Relaxed structures: CoNi5

Films of CoNi5 were cut with (010) or (100) faces. Each has the bulk's composition, and bare surfaces. The in-plane lattice was held at the bulk's, and all atoms relaxed.

CoNi5 (Cmmm), spin-polarized, relaxed in r2SCAN:
{"group": "Cmmm", "cell": {"a": 3.489, "b": 10.447, "c": 3.475}, "sites": [["Co", "2a", 0, 0, 0], ["Ni", "2c", 0, 0.5, 0.5], ["Ni", "4i", 0, 0.3353, 0], ["Ni", "4j", 0, 0.1668, 0.5]]}

CoNi5 (Cmmm), spin-polarized, relaxed in r2SCAN+rVV10:
{"group": "Cmmm", "cell": {"a": 3.476, "b": 10.415, "c": 3.462}, "sites": [["Co", "2a", 0, 0, 0], ["Ni", "2c", 0, 0.5, 0.5], ["Ni", "4i", 0, 0.3353, 0], ["Ni", "4j", 0, 0.1668, 0.5]]}

The (010) surface of CoNi5 (Cmmm), 10.4 Å film, spin-polarized, relaxed in r2SCAN:
12
Lattice="3.477 0 0 0 3.4872 0 0 0 21.6685" pbc="T T F"
Ni 0 0 6.552
Ni 1.739 1.744 6.551
Ni 1.739 0 8.221
Co 0 1.744 8.193
Ni 0 0 9.946
Ni 1.739 1.744 9.963
Ni 1.739 0 11.706
Ni 0 1.744 11.723
Ni 1.739 1.744 13.448
Co 0 0 13.476
Ni 1.739 0 15.117
Ni 0 1.744 15.117

The (010) surface of CoNi5 (Cmmm), 10.4 Å film, spin-polarized, relaxed in PBEsol:
12
Lattice="3.4662 0 0 0 3.4614 0 0 0 21.6685" pbc="T T F"
Ni 0 0 6.567
Ni 1.733 1.731 6.566
Ni 1.733 0 8.226
Co 0 1.731 8.211
Ni 0 0 9.951
Ni 1.733 1.731 9.965
Ni 1.733 0 11.704
Ni 0 1.731 11.718
Ni 1.733 1.731 13.442
Co 0 0 13.457
Ni 1.733 0 15.103
Ni 0 1.731 15.101

The (010) surface of CoNi5 (Cmmm), 10.4 Å film, spin-polarized, relaxed in r2SCAN+rVV10:
12
Lattice="3.463 0 0 0 3.4757 0 0 0 21.6685" pbc="T T F"
Ni 0 0 6.558
Ni 1.732 1.738 6.558
Ni 1.732 0 8.228
Co 0 1.738 8.201
Ni 0 0 9.949
Ni 1.732 1.738 9.965
Ni 1.732 0 11.703
Ni 0 1.738 11.72
Ni 1.732 1.738 13.441
Co 0 0 13.467
Ni 1.732 0 15.111
Ni 0 1.738 15.11

The (100) surface of CoNi5 (Cmmm), 10.4 Å film, spin-polarized, relaxed in r2SCAN:
36
Lattice="10.4471 0 0 0 3.477 0 0 0 21.6646" pbc="T T F"
Ni 1.762 0 6.546
Co 5.224 0 6.465
Ni 8.685 0 6.546
Ni 0 1.739 6.536
Ni 3.487 1.739 6.537
Ni 6.96 1.739 6.537
Co 0 0 8.135
Ni 3.518 0 8.218
Ni 6.929 0 8.218
Ni 1.751 1.739 8.216
Ni 5.224 1.739 8.207
Ni 8.696 1.739 8.216
Ni 1.722 0 9.95
Ni 8.725 0 9.95
Ni 0 1.739 9.936
Co 5.224 0 9.978
Ni 3.496 1.739 9.972
Ni 6.951 1.739 9.972
Co 0 0 11.686
Ni 3.501 0 11.715
Ni 6.946 0 11.715
Ni 1.728 1.739 11.693
Ni 5.224 1.739 11.729
Ni 8.72 1.739 11.693
Ni 1.705 0 13.447
Ni 8.742 0 13.447
Ni 3.473 1.739 13.449
Ni 6.974 1.739 13.449
Co 5.224 0 13.53
Ni 0 1.739 13.458
Ni 3.461 0 15.118
Ni 6.986 0 15.118
Ni 1.736 1.739 15.128
Ni 5.224 1.739 15.129
Ni 8.711 1.739 15.128
Co 0 0 15.2

The (100) surface of CoNi5 (Cmmm), 10.4 Å film, spin-polarized, relaxed in PBEsol:
36
Lattice="10.3933 0 0 0 3.4662 0 0 0 21.6646" pbc="T T F"
Co 5.197 0 6.536
Ni 0 1.733 6.55
Ni 1.751 0 6.551
Ni 8.642 0 6.551
Ni 3.495 1.733 6.559
Ni 6.898 1.733 6.559
Co 0 0 8.168
Ni 3.492 0 8.233
Ni 6.902 0 8.233
Ni 1.737 1.733 8.219
Ni 5.197 1.733 8.233
Ni 8.657 1.733 8.219
Ni 1.712 0 9.956
Co 5.197 0 9.987
Ni 8.682 0 9.956
Ni 0 1.733 9.955
Ni 3.47 1.733 9.974
Ni 6.924 1.733 9.974
Co 0 0 11.677
Ni 3.485 0 11.708
Ni 6.908 0 11.708
Ni 1.727 1.733 11.69
Ni 5.197 1.733 11.71
Ni 8.666 1.733 11.69
Ni 1.705 0 13.432
Ni 8.688 0 13.432
Ni 0 1.733 13.432
Ni 3.46 1.733 13.445
Ni 6.933 1.733 13.445
Co 5.197 0 13.497
Co 0 0 15.128
Ni 3.446 0 15.114
Ni 6.948 0 15.114
Ni 1.701 1.733 15.106
Ni 5.197 1.733 15.115
Ni 8.692 1.733 15.106

The (100) surface of CoNi5 (Cmmm), 10.4 Å film, spin-polarized, relaxed in r2SCAN+rVV10:
36
Lattice="10.4121 0 0 0 3.463 0 0 0 21.6646" pbc="T T F"
Co 5.206 0 6.473
Ni 0 1.732 6.543
Ni 3.475 1.732 6.544
Ni 6.937 1.732 6.544
Ni 1.755 0 6.552
Ni 8.657 0 6.552
Co 0 0 8.145
Ni 3.505 0 8.225
Ni 6.907 0 8.225
Ni 1.744 1.732 8.223
Ni 5.206 1.732 8.215
Ni 8.668 1.732 8.223
Ni 0 1.732 9.94
Ni 1.717 0 9.953
Co 5.206 0 9.98
Ni 8.695 0 9.953
Ni 3.483 1.732 9.974
Ni 6.929 1.732 9.974
Co 0 0 11.685
Ni 3.489 0 11.712
Ni 6.923 0 11.712
Ni 1.723 1.732 11.691
Ni 5.206 1.732 11.724
Ni 8.689 1.732 11.691
Ni 1.701 0 13.44
Ni 8.711 0 13.44
Ni 0 1.732 13.45
Ni 3.462 1.732 13.442
Ni 6.95 1.732 13.442
Co 5.206 0 13.52
Ni 3.451 0 15.113
Ni 6.962 0 15.113
Ni 1.731 1.732 15.12
Ni 5.206 1.732 15.122
Ni 8.681 1.732 15.12
Co 0 0 15.192
